Relaxed structures: DyNi2P2

In DyNi2P2, one Dy atom in 5 was replaced by Y or Zr. All runs used one cell of 25 atoms, in which the atoms and the lattice relaxed.

DyNi2P2 (I4/mmm), spin-polarized, relaxed in HSE06:
{"group": "I4/mmm", "cell": {"a": 3.864, "c": 9.25}, "sites": [["Dy", "2a", 0, 0, 0], ["Ni", "4d", 0, 0.5, 0.25], ["P", "4e", 0, 0, 0.3762]]}

DyNi2P2 (I4/mmm), spin-polarized, relaxed in HISS:
{"group": "I4/mmm", "cell": {"a": 3.855, "c": 9.179}, "sites": [["Dy", "2a", 0, 0, 0], ["Ni", "4d", 0, 0.5, 0.25], ["P", "4e", 0, 0, 0.3766]]}

Y substituting for Dy in DyNi2P2 (I4/mmm), 1 in 5, spin-polarized, relaxed in PBEsol:
{"group": "I4/m", "cell": {"a": 8.512, "c": 9.381}, "sites": [["Dy", "8h", 0.0995, 0.2999, 0.5], ["Ni", "4d", 0, 0.5, 0.25], ["Ni", "16i", 0.0998, 0.8008, 0.2486], ["P", "4e", 0, 0, 0.3775], ["P", "16i", 0.1007, 0.3012, 0.1227], ["Y", "2a", 0, 0, 0]]}
